Orthorhombic NbSiC2 from first principles

This crystal was derived from HfSiC2 (Pmc21; itself made from SiC by substitution) by replacing Hf by Nb.

The geometry is from r2SCAN (VASP, 520 eV cutoff) under symmetry constraints. Single-point runs followed with the hybrid HSE06 (VASP) and RPA@r2SCAN (VASP). Values from PBEsol (GPAW) follow a separate relaxation.

Computing times, on virtual CPUs of a shared Intel Xeon server
Method | k-points | One run
r2SCAN (VASP) | 12×7×8 | not given
r2SCAN (GPAW) | 12×7×8 | 3.2 min on 6 CPUs
PBEsol (GPAW) | 12×7×8 | 3.3 min on 2 CPUs
MN15-L (VASP) | 12×7×8 | not given
HSE06 (VASP) | 12×6×8 | not given
RPA@r2SCAN (VASP) | n/a | not given
PBEsol+DMFT (w2dynamics) | 10×8×6 | not given
One run is the wall time to compute the 8-atom cell from scratch, at fixed geometry with those k-points, plus any analysis of its bands, orbitals and charges, which differs between methods. HSE06 (VASP) takes its exact exchange from every second k-point along each axis. The RPA's time for a cell covers about twenty starts of its program, on the primitive cell and several k-meshes, which count as one run. DMFT's k-points and times are for primitive cells, which can have fewer atoms, and one run covers its bands and all the iterations of its loop.

The formation energy's elemental references include diamond-cubic C. The RPA's numerical error is about 5 meV per atom in a crystal with a clear gap and 15 in one without, or at times three times that, so it doesn't resolve smaller differences. HSE06 tends to make a metal's bands too wide and its moments too large, so a GGA is often nearer to measurement. The density of states is a broadened average over interpolated bands, and can be 20% or more from the value at the Fermi level itself.

{"space_group": "Pmc21 (No. 26)", "abc_angstrom": [3.286, 6.119, 4.701], "angles": [90, 90, 90], "sites": [["C", "2a", 0, 0.3056, 0.0805], ["C", "2b", 0.5, 0.1365, 0.6022], ["Si", "2b", 0.5, 0.1593, 0.005], ["Nb", "2a", 0, 0.6648, 0.0623]]}

At 0 K, the machine-learned potential PET-MAD-S 1.6 finds no imaginary vibration in a supercell of 32 atoms.

Formation energy (eV/atom): r2SCAN gives −0.017, PBEsol gives 0.077, RPA@r2SCAN gives 0.088
Volume per atom (Å³): r2SCAN gives 11.82, PBEsol gives 11.59
Density of states within 0.4 eV of E_F (states/eV per atom): r2SCAN gives 0.36, HSE06 gives 0.29, PBEsol gives 0.38

It has no band gap in r2SCAN, and the states at the Fermi level are mainly Nb d. It has none in HSE06 either. Dynamical mean-field theory (PBEsol+DMFT in w2dynamics; U = 3 eV and J = 0.48 eV on Nb d) describes the paramagnet at 600 K. Such results depend on U and J. The paramagnet is a Fermi liquid. It has a mass enhancement of 1.1 and no large unscreened d moment.